Trigonal Hf6NO from first principles

The starting structure is a calculated one from the Open Quantum Materials Database.

r2SCAN: meta-GGA DFT (our DFT code), gave the structure
HSE06: hybrid DFT (our DFT code), at the r2SCAN geometry
PBEsol: plane-wave DFT (our DFT code), relaxed for itself
SevenNet-l3i5: machine-learned potential, relaxed for itself

Computing times, on virtual CPUs of a shared Intel Xeon server
Method | k-points | One run
r2SCAN (our DFT code) | 9×9×9 | 2.5 min on 2 CPUs
r2SCAN (VASP) | 9×9×9 | not given
PBEsol (our DFT code) | 9×9×9 | 1.7 min on 2 CPUs
r2SCAN+D3(BJ) (our DFT code) | 9×9×9 | 2.8 min on 1 CPU
HSE06 (our DFT code) | 9×9×9 | 1.9 min on 16 CPUs
HISS (our DFT code) | 9×9×9 | 2.3 min on 16 CPUs
SevenNet-l3i5 | n/a | under 1 s on 1 CPU
One run is the wall time to compute the 8-atom cell from scratch, at fixed geometry with those k-points, plus any analysis of its bands, orbitals and charges, which differs between methods.

HSE06 tends to make a metal's bands too wide and its moments too large, so a GGA is often nearer to measurement. The density of states is a broadened average over interpolated bands, and can be 20% or more from the value at the Fermi level itself.

Property | Method and value
Formation energy (eV/atom) | r2SCAN gives −1.255, PBEsol gives −1.224, SevenNet-l3i5 gives −1.153
Volume per atom (Å³) | r2SCAN gives 17.24, PBEsol gives 16.86, SevenNet-l3i5 gives 17.39
Bulk modulus (GPa) | PBEsol gives 159, SevenNet-l3i5 gives 146
Density of states at E_F (states/eV per atom) | r2SCAN gives 0.41, HSE06 gives 0.29, PBEsol gives 0.50
Shear modulus (GPa) | PBEsol gives 86, SevenNet-l3i5 gives 47
Debye temperature from elasticity (K) | PBEsol gives 325, SevenNet-l3i5 gives 246
Highest phonon at Γ (cm⁻¹) | PBEsol gives 542, SevenNet-l3i5 gives 333

It has no band gap in r2SCAN, and the states at the Fermi level are mainly Hf d. It has none in HSE06 or HISS either.

At 0 K, PBEsol finds no imaginary vibration at the zone centre.

The crystal is trigonal (R-3). Its primitive cell in extended XYZ format, in Å:
8
Lattice="2.7799 1.605 5.1532 -2.7799 1.605 5.1532 0 -3.21 5.1532" pbc="T T T"
N 0 0 7.73
O 0 0 0
Hf -0.879 -1.586 6.448
Hf 0.879 1.586 9.012
Hf -0.934 1.554 6.448
Hf 0.934 -1.554 9.012
Hf 1.813 0.032 6.448
Hf -1.813 -0.032 9.012